Relaxed structures: V2CrB6

In V2CrB6, every B atom was replaced by C or P. Each began in the structure of V2CrB6, and the atoms and the lattice relaxed within its symmetry.

V2CrB6 (P6/mmm), spin-polarized, relaxed in TM (VASP):
{"group": "P6/mmm", "cell": {"a": 5.147, "c": 3.008}, "sites": [["B", "6k", 0, 0.3321, 0.5], ["Cr", "1a", 0, 0, 0], ["V", "2c", "1/3", "2/3", 0]]}

V2CrP6 (P6/mmm), unstable to distortion according to a learned potential, relaxed in TM (VASP):
{"group": "P6/mmm", "cell": {"a": 7.285, "c": 2.406}, "sites": [["Cr", "1a", 0, 0, 0], ["P", "6k", 0, 0.3329, 0.5], ["V", "2c", "1/3", "2/3", 0]]}

V2CrC6 (P6/mmm), held on the lattice of V2CrB6, spin-polarized, relaxed in PBEsol (Quantum ESPRESSO):
{"group": "P6/mmm", "cell": {"a": 5.138, "c": 2.99}, "sites": [["C", "6k", 0, 0.2896, 0.5], ["Cr", "1a", 0, 0, 0], ["V", "2c", "1/3", "2/3", 0]]}

V2CrC6 (P6/mmm), held on the lattice of V2CrB6, spin-polarized, relaxed in TM (VASP) (doubtful):
{"group": "P6/mmm", "cell": {"a": 5.146, "c": 3.008}, "sites": [["C", "6k", 0, 0.2898, 0.5], ["Cr", "1a", 0, 0, 0], ["V", "2c", "1/3", "2/3", 0]]}
